Relaxed structures: ScIr3

Films of ScIr3 with (111) faces were cut to different thicknesses. Each has the bulk's composition, and bare surfaces. The in-plane lattice was held at the bulk's, and all atoms relaxed.

The (111) surface of ScIr3 (Pm-3m), 4.5 Å film, relaxed in PBEsol (Quantum ESPRESSO):
8
Lattice="5.509 0 0 -2.7545 4.771 0 0 0 15.2491" pbc="T T F"
Sc 2.755 1.59 6.265
Ir 0 1.671 6.628
Ir -1.308 3.936 6.628
Ir 1.308 3.936 6.628
Ir 1.447 0.835 8.621
Ir 4.062 0.835 8.621
Ir 2.755 3.1 8.621
Sc 0 3.181 8.984

The (111) surface of ScIr3 (Pm-3m), 6.7 Å film, relaxed in PBEsol (Quantum ESPRESSO):
12
Lattice="5.509 0 0 -2.7545 4.771 0 0 0 17.4981" pbc="T T F"
Sc 2.755 1.59 6.424
Ir 0 1.599 6.593
Ir -1.37 3.972 6.593
Ir 1.37 3.972 6.593
Ir 1.377 0.795 8.749
Ir 4.132 0.795 8.749
Sc 0 3.181 8.749
Ir 2.755 3.181 8.749
Ir -1.37 2.39 10.905
Ir 1.37 2.39 10.905
Ir 0 4.762 10.905
Sc 0 0 11.074

The (111) surface of ScIr3 (Pm-3m), 9.0 Å film, relaxed in PBEsol (Quantum ESPRESSO):
16
Lattice="5.509 0 0 -2.7545 4.771 0 0 0 19.7472" pbc="T T F"
Sc 2.755 1.59 6.437
Ir 0 1.605 6.581
Ir -1.365 3.969 6.581
Ir 1.365 3.969 6.581
Ir 1.389 0.802 8.763
Ir 4.12 0.802 8.763
Sc 0 3.181 8.773
Ir 2.755 3.167 8.763
Sc 0 0 10.974
Ir 2.755 0.013 10.984
Ir 1.389 2.379 10.984
Ir 4.12 2.379 10.984
Ir 0 1.576 13.166
Ir -1.39 3.983 13.166
Ir 1.39 3.983 13.166
Sc 2.755 1.59 13.31

The (111) surface of ScIr3 (Pm-3m), 11.2 Å film, relaxed in PBEsol (Quantum ESPRESSO):
20
Lattice="5.509 0 0 -2.7545 4.771 0 0 0 21.9962" pbc="T T F"
Sc 2.755 1.59 6.412
Ir 0 1.614 6.588
Ir -1.357 3.964 6.588
Ir 1.357 3.964 6.588
Ir 1.393 0.804 8.743
Ir 4.116 0.804 8.743
Ir 2.755 3.163 8.743
Sc 0 3.181 8.801
Sc 0 0 10.998
Ir 2.755 0 10.998
Ir -1.377 2.385 10.998
Ir 1.377 2.385 10.998
Sc 2.755 1.59 13.195
Ir 0 1.608 13.253
Ir -1.362 3.967 13.253
Ir 1.362 3.967 13.253
Ir 1.398 0.807 15.409
Ir 4.111 0.807 15.409
Ir 2.755 3.157 15.409
Sc 0 3.181 15.584
